Computed properties of CuAuV2O6 (R3)

This crystal was built from CuVO3 (R-3) by replacing 50% of the Cu by Au in an ordered pattern.

We optimised the atoms and lattice with plane-wave HSE06 in our DFT code, keeping the symmetry. For comparison we relaxed it with r2SCAN (our DFT code), the machine-learned potential MACE-MPA-0 and OFR2 (VASP).

Computing times, on virtual CPUs of a shared AMD EPYC server
Method | k-points | One run
HSE06 (our DFT code) | 6×6×6 | 79 s on 4 CPUs
r2SCAN (our DFT code) | 6×6×6 | 51 s on 1 CPU
OFR2 (VASP) | 6×6×6 | not given
r2SCAN+rVV10 (our DFT code) | 6×6×6 | 32 s on 1 CPU
DD-RSH-CAM (VASP) | 4×4×4 | not given
MACE-MPA-0 | n/a | under 1 s on 1 CPU
One run is the wall time to compute the 10-atom cell from scratch, at fixed geometry with those k-points, plus any analysis of its bands, orbitals and charges, which differs between methods. One run of DD-RSH-CAM (VASP) leaves out the run for its permittivity.

A machine-learned potential finds that this structure, once disturbed, distorts and gains at least 71 meV per atom. OFR2 is an orbital-free form of r2SCAN, made for metals, which takes the density's Laplacian in place of the kinetic energy density. OFR2 typically makes a semiconductor's gap 1.0 eV too narrow.

The crystal is trigonal (R3). Its primitive cell in extended XYZ format, in Å:
10
Lattice="2.4882 1.4366 5.5092 -2.4882 1.4366 5.5092 0 -2.8731 5.5092" pbc="T T T"
O -0.626 1.432 6.634
O 0.585 -1.442 10.037
O 1.553 -0.174 6.634
O -1.541 0.214 10.037
O -0.927 -1.258 6.634
O 0.956 1.228 10.037
V 0 0 10.75
V 0 0 5.862
Au 0 0 14.154
Cu 0 0 1.859

V has 6 O at 1.71 to 2.10 Å; Cu has 3 O at 2.00 Å; Au has 6 O at 2.36 to 2.55 Å.

Property | HSE06 | r2SCAN | MACE-MPA-0 | OFR2
Band gap (eV) | 1.93 | 0.79 | n/a | 0.67
Formation energy (eV/atom) | −1.530 | −1.682 | n/a | n/a
Volume per atom (Å³) | 11.82 | 11.03 | 12.34 | 10.86
Harmonic-mean hole mass (m_e) | n/a | 2.36 | n/a | 2.02

The hybrid DD-RSH-CAM in the program VASP disagrees on the band gap, giving 2.43 eV.

At 0 K, HSE06 finds no imaginary vibration at the zone centre, though PBEsol in our DFT code finds it unstable against strain.